Relaxed structures: Hf4CN2

Hydrostatic pressure was applied to Hf4CN2. The atoms and the lattice relaxed at each pressure.

Hf4CN2 (Cmme), relaxed in r2SCAN (VASP):
{"group": "Cmme", "cell": {"a": 6.423, "b": 9.142, "c": 6.422}, "sites": [["C", "4a", 0.25, 0, 0], ["Hf", "4e", 0.25, 0.25, 0], ["Hf", "4f", 0.25, 0.25, 0.5], ["Hf", "8m", 0, 0.011, 0.2481], ["N", "4b", 0.25, 0, 0.5], ["N", "4g", 0, 0.25, 0.2533]]}

Hf4CN2 (Cmme), relaxed in PW91 (SIESTA):
{"group": "Cmme", "cell": {"a": 6.472, "b": 9.199, "c": 6.471}, "sites": [["C", "4a", 0.25, 0, 0], ["Hf", "4e", 0.25, 0.25, 0], ["Hf", "4f", 0.25, 0.25, 0.5], ["Hf", "8m", 0, 0.011, 0.2475], ["N", "4b", 0.25, 0, 0.5], ["N", "4g", 0, 0.25, 0.253]]}

Hf4CN2 (Cmme), at 2.5 GPa, relaxed in r2SCAN (VASP):
{"group": "Cmme", "cell": {"a": 6.401, "b": 9.11, "c": 6.399}, "sites": [["C", "4a", 0.25, 0, 0], ["Hf", "4e", 0.25, 0.25, 0], ["Hf", "4f", 0.25, 0.25, 0.5], ["Hf", "8m", 0, 0.0107, 0.2482], ["N", "4b", 0.25, 0, 0.5], ["N", "4g", 0, 0.25, 0.2532]]}

Hf4CN2 (Cmme), at 2.5 GPa, relaxed in PBEsol (VASP):
{"group": "Cmme", "cell": {"a": 6.368, "b": 9.061, "c": 6.366}, "sites": [["C", "4a", 0.25, 0, 0], ["Hf", "4e", 0.25, 0.25, 0], ["Hf", "4f", 0.25, 0.25, 0.5], ["Hf", "8m", 0, 0.0113, 0.249], ["N", "4b", 0.25, 0, 0.5], ["N", "4g", 0, 0.25, 0.2521]]}

Hf4CN2 (Cmme), at 2.5 GPa, relaxed in PW91 (SIESTA):
{"group": "Cmme", "cell": {"a": 6.447, "b": 9.165, "c": 6.447}, "sites": [["C", "4a", 0.25, 0, 0], ["Hf", "4e", 0.25, 0.25, 0], ["Hf", "4f", 0.25, 0.25, 0.5], ["Hf", "8m", 0, 0.0106, 0.2477], ["N", "4b", 0.25, 0, 0.5], ["N", "4g", 0, 0.25, 0.2528]]}

Hf4CN2 (Cmme), at 5 GPa, relaxed in r2SCAN (VASP):
{"group": "Cmme", "cell": {"a": 6.379, "b": 9.078, "c": 6.378}, "sites": [["C", "4a", 0.25, 0, 0], ["Hf", "4e", 0.25, 0.25, 0], ["Hf", "4f", 0.25, 0.25, 0.5], ["Hf", "8m", 0, 0.0103, 0.2484], ["N", "4b", 0.25, 0, 0.5], ["N", "4g", 0, 0.25, 0.2531]]}

Hf4CN2 (Cmme), at 5 GPa, relaxed in PBEsol (VASP):
{"group": "Cmme", "cell": {"a": 6.347, "b": 9.03, "c": 6.345}, "sites": [["C", "4a", 0.25, 0, 0], ["Hf", "4e", 0.25, 0.25, 0], ["Hf", "4f", 0.25, 0.25, 0.5], ["Hf", "8m", 0, 0.0109, 0.2491], ["N", "4b", 0.25, 0, 0.5], ["N", "4g", 0, 0.25, 0.252]]}

Hf4CN2 (Cmme), at 5 GPa, relaxed in PW91 (SIESTA):
{"group": "Cmme", "cell": {"a": 6.424, "b": 9.131, "c": 6.424}, "sites": [["C", "4a", 0.25, 0, 0], ["Hf", "4e", 0.25, 0.25, 0], ["Hf", "4f", 0.25, 0.25, 0.5], ["Hf", "8m", 0, 0.0101, 0.2479], ["N", "4b", 0.25, 0, 0.5], ["N", "4g", 0, 0.25, 0.2528]]}

Hf4CN2 (Cmme), at 10 GPa, relaxed in r2SCAN (VASP):
{"group": "Cmme", "cell": {"a": 6.34, "b": 9.019, "c": 6.338}, "sites": [["C", "4a", 0.25, 0, 0], ["Hf", "4e", 0.25, 0.25, 0], ["Hf", "4f", 0.25, 0.25, 0.5], ["Hf", "8m", 0, 0.0096, 0.2486], ["N", "4b", 0.25, 0, 0.5], ["N", "4g", 0, 0.25, 0.2529]]}

Hf4CN2 (Cmme), at 10 GPa, relaxed in PBEsol (VASP):
{"group": "Cmme", "cell": {"a": 6.308, "b": 8.971, "c": 6.306}, "sites": [["C", "4a", 0.25, 0, 0], ["Hf", "4e", 0.25, 0.25, 0], ["Hf", "4f", 0.25, 0.25, 0.5], ["Hf", "8m", 0, 0.0101, 0.2493], ["N", "4b", 0.25, 0, 0.5], ["N", "4g", 0, 0.25, 0.2519]]}

Hf4CN2 (Cmme), at 10 GPa, relaxed in PW91 (SIESTA):
{"group": "Cmme", "cell": {"a": 6.383, "b": 9.067, "c": 6.382}, "sites": [["C", "4a", 0.25, 0, 0], ["Hf", "4e", 0.25, 0.25, 0], ["Hf", "4f", 0.25, 0.25, 0.5], ["Hf", "8m", 0, 0.0093, 0.2483], ["N", "4b", 0.25, 0, 0.5], ["N", "4g", 0, 0.25, 0.2524]]}
